Relaxed structures: Sr2TiNbO6

Biaxial strain was applied to Sr2TiNbO6 in the (001) plane. Positive strain is tensile. Indices refer to the conventional cell of the ordered crystal (P4/mmm). The atoms and the rest of the lattice relaxed, so that the only stress is the imposed one.

Sr2TiNbO6 (P4/mmm), -1.5% biaxial strain in the (001) plane, relaxed in PBE (VASP):
{"group": "P4/mmm", "cell": {"a": 3.947, "c": 8.081}, "sites": [["Nb", "1b", 0, 0, 0.5], ["O", "2e", 0, 0.5, 0.5], ["O", "2f", 0, 0.5, 0], ["O", "2g", 0, 0, 0.2491], ["Sr", "2h", 0.5, 0.5, 0.2339], ["Ti", "1a", 0, 0, 0]]}

Sr2TiNbO6 (P4/mmm), +1.5% biaxial strain in the (001) plane, relaxed in PBE (VASP):
{"group": "P4/mmm", "cell": {"a": 4.067, "c": 7.943}, "sites": [["Nb", "1b", 0, 0, 0.5], ["O", "2e", 0, 0.5, 0.5], ["O", "2f", 0, 0.5, 0], ["O", "2g", 0, 0, 0.2489], ["Sr", "2h", 0.5, 0.5, 0.2348], ["Ti", "1a", 0, 0, 0]]}

Sr2TiNbO6 (P4/mmm), +3% biaxial strain in the (001) plane, relaxed in PBE (VASP):
{"group": "P4/mmm", "cell": {"a": 4.127, "c": 7.883}, "sites": [["Nb", "1b", 0, 0, 0.5], ["O", "2e", 0, 0.5, 0.5], ["O", "2f", 0, 0.5, 0], ["O", "2g", 0, 0, 0.2488], ["Sr", "2h", 0.5, 0.5, 0.2353], ["Ti", "1a", 0, 0, 0]]}

Sr2TiNbO6 (P4/mmm), +3% biaxial strain in the (001) plane, other dimensions held, relaxed in PBE (VASP):
{"group": "P4/mmm", "cell": {"a": 4.127, "c": 8.009}, "sites": [["Nb", "1b", 0, 0, 0.5], ["O", "2e", 0, 0.5, 0.5], ["O", "2f", 0, 0.5, 0], ["O", "2g", 0, 0, 0.2495], ["Sr", "2h", 0.5, 0.5, 0.2343], ["Ti", "1a", 0, 0, 0]]}
